Relaxed structures: Ti2Se

Films of Ti2Se with (100) faces were cut to different thicknesses. Each has the bulk's composition, and bare surfaces. The in-plane lattice was held at the bulk's, and all atoms relaxed.

The (100) surface of Ti2Se (C2/m), 6.9 Å film, relaxed in r2SCAN:
12
Lattice="3.4497 0 0 0 9.1169 0 0 0 17.5907" pbc="T T F"
Se 1.725 1.778 6.4
Ti 0 3.715 6.439
Ti 1.725 5.855 6.939
Se 0 7.756 7.414
Ti 0 1.056 8.22
Ti 1.725 3.527 8.515
Ti 0 5.523 9.076
Ti 1.725 7.994 9.37
Se 1.725 1.294 10.176
Ti 0 3.195 10.652
Ti 1.725 5.336 11.152
Se 0 7.273 11.191

The (100) surface of Ti2Se (C2/m), 6.9 Å film, relaxed in PBEsol:
12
Lattice="3.3735 0 0 0 9.0621 0 0 0 17.5907" pbc="T T F"
Se 1.687 1.798 6.45
Ti 0 3.73 6.549
Ti 1.687 5.888 6.924
Se 0 7.772 7.349
Ti 0 1.069 8.269
Ti 1.687 3.431 8.603
Ti 0 5.565 8.988
Ti 1.687 7.927 9.322
Se 1.687 1.224 10.242
Ti 0 3.107 10.667
Ti 1.687 5.265 11.042
Se 0 7.198 11.141

The (100) surface of Ti2Se (C2/m), 20.6 Å film, relaxed in r2SCAN:
36
Lattice="3.4497 0 0 0 9.1169 0 0 0 31.2961" pbc="T T F"
Se 1.725 1.956 6.445
Ti 0 3.885 6.558
Ti 1.725 6.092 6.735
Se 0 7.951 7.174
Ti 0 1.141 8.239
Ti 1.725 3.505 8.687
Ti 0 5.586 8.734
Ti 1.725 7.977 9.127
Se 1.725 1.213 10.156
Ti 0 3.026 10.947
Ti 1.725 5.233 10.992
Se 0 7.176 10.964
Se 0 1.827 13.38
Ti 1.725 3.769 13.395
Ti 0 5.982 13.425
Se 1.725 7.798 14.188
Ti 1.725 1.044 15.194
Ti 0 3.411 15.63
Ti 1.725 5.506 15.666
Ti 0 7.874 16.102
Se 0 1.119 17.108
Ti 1.725 2.935 17.871
Ti 0 5.148 17.901
Se 1.725 7.09 17.916
Se 1.725 1.741 20.332
Ti 0 3.684 20.304
Ti 1.725 5.892 20.349
Se 0 7.704 21.14
Ti 0 0.94 22.169
Ti 1.725 3.332 22.562
Ti 0 5.413 22.609
Ti 1.725 7.777 23.057
Se 1.725 0.967 24.122
Ti 0 2.826 24.562
Ti 1.725 5.032 24.738
Se 0 6.961 24.851

The (100) surface of Ti2Se (C2/m), 20.6 Å film, relaxed in PBEsol:
36
Lattice="3.3735 0 0 0 9.0621 0 0 0 31.2961" pbc="T T F"
Se 1.687 1.879 6.495
Ti 0 3.813 6.645
Ti 1.687 5.988 6.825
Se 0 7.852 7.285
Ti 0 1.115 8.29
Ti 1.687 3.432 8.711
Ti 0 5.56 8.849
Ti 1.687 7.901 9.241
Se 1.687 1.193 10.226
Ti 0 3.004 10.973
Ti 1.687 5.207 11.06
Se 0 7.154 11.068
Se 0 1.783 13.356
Ti 1.687 3.732 13.404
Ti 0 5.938 13.469
Se 1.687 7.752 14.197
Ti 1.687 1.048 15.167
Ti 0 3.362 15.589
Ti 1.687 5.502 15.707
Ti 0 7.816 16.129
Se 0 1.112 17.099
Ti 1.687 2.926 17.827
Ti 0 5.132 17.892
Se 1.687 7.08 17.94
Se 1.687 1.71 20.228
Ti 0 3.657 20.236
Ti 1.687 5.859 20.323
Se 0 7.671 21.071
Ti 0 0.963 22.055
Ti 1.687 3.304 22.447
Ti 0 5.431 22.585
Ti 1.687 7.749 23.006
Se 1.687 1.012 24.012
Ti 0 2.875 24.471
Ti 1.687 5.051 24.651
Se 0 6.985 24.801
